Relaxed structures: W4Mo3

A uniaxial stress strained W4Mo3 along [110]. Positive strain is tensile. The atoms and the rest of the lattice relaxed, so that the only stress is the imposed one.

W4Mo3 (I4/mmm), relaxed in r2SCAN (VASP):
{"group": "I4/mmm", "cell": {"a": 3.165, "c": 22.149}, "sites": [["Mo", "2a", 0, 0, 0], ["Mo", "4e", 0, 0, 0.2856], ["W", "4e", 0, 0, 0.1431], ["W", "4e", 0, 0, 0.4286]]}

W4Mo3 (I4/mmm), relaxed in PBEsol (VASP):
{"group": "I4/mmm", "cell": {"a": 3.145, "c": 22.017}, "sites": [["Mo", "2a", 0, 0, 0], ["Mo", "4e", 0, 0, 0.2856], ["W", "4e", 0, 0, 0.1432], ["W", "4e", 0, 0, 0.4286]]}

W4Mo3 (I4/mmm), -1% uniaxial strain along [110], relaxed in r2SCAN (VASP):
{"group": "Fmmm", "cell": {"a": 4.431, "b": 4.493, "c": 22.198}, "sites": [["Mo", "4a", 0, 0, 0], ["Mo", "8i", 0, 0, 0.2856], ["W", "8i", 0, 0, 0.1431], ["W", "8i", 0, 0, 0.4286]]}

W4Mo3 (I4/mmm), -1% uniaxial strain along [110], relaxed in PBEsol (VASP):
{"group": "Fmmm", "cell": {"a": 4.404, "b": 4.464, "c": 22.069}, "sites": [["Mo", "4a", 0, 0, 0], ["Mo", "8i", 0, 0, 0.2856], ["W", "8i", 0, 0, 0.1432], ["W", "8i", 0, 0, 0.4286]]}

W4Mo3 (I4/mmm), +1% uniaxial strain along [110], relaxed in r2SCAN (VASP):
{"group": "Fmmm", "cell": {"a": 4.458, "b": 4.52, "c": 22.108}, "sites": [["Mo", "4a", 0, 0, 0], ["Mo", "8i", 0, 0, 0.2856], ["W", "8i", 0, 0, 0.1431], ["W", "8i", 0, 0, 0.4286]]}

W4Mo3 (I4/mmm), +1% uniaxial strain along [110], relaxed in PBEsol (VASP):
{"group": "Fmmm", "cell": {"a": 4.432, "b": 4.493, "c": 21.971}, "sites": [["Mo", "4a", 0, 0, 0], ["Mo", "8i", 0, 0, 0.2856], ["W", "8i", 0, 0, 0.1432], ["W", "8i", 0, 0, 0.4286]]}

W4Mo3 (I4/mmm), +2% uniaxial strain along [110], relaxed in r2SCAN (VASP):
{"group": "Fmmm", "cell": {"a": 4.442, "b": 4.565, "c": 22.071}, "sites": [["Mo", "4a", 0, 0, 0], ["Mo", "8i", 0, 0, 0.2856], ["W", "8i", 0, 0, 0.1431], ["W", "8i", 0, 0, 0.4286]]}

W4Mo3 (I4/mmm), +2% uniaxial strain along [110], relaxed in PBEsol (VASP):
{"group": "Fmmm", "cell": {"a": 4.417, "b": 4.537, "c": 21.93}, "sites": [["Mo", "4a", 0, 0, 0], ["Mo", "8i", 0, 0, 0.2856], ["W", "8i", 0, 0, 0.1432], ["W", "8i", 0, 0, 0.4286]]}

W4Mo3 (I4/mmm), +2% uniaxial strain along [110], other dimensions held, relaxed in r2SCAN (VASP):
{"group": "Fmmm", "cell": {"a": 4.476, "b": 4.565, "c": 22.148}, "sites": [["Mo", "4a", 0, 0, 0], ["Mo", "8i", 0, 0, 0.2856], ["W", "8i", 0, 0, 0.143], ["W", "8i", 0, 0, 0.4286]]}

W4Mo3 (I4/mmm), +2% uniaxial strain along [110], other dimensions held, relaxed in PBEsol (VASP):
{"group": "Fmmm", "cell": {"a": 4.448, "b": 4.537, "c": 22.016}, "sites": [["Mo", "4a", 0, 0, 0], ["Mo", "8i", 0, 0, 0.2856], ["W", "8i", 0, 0, 0.1432], ["W", "8i", 0, 0, 0.4286]]}
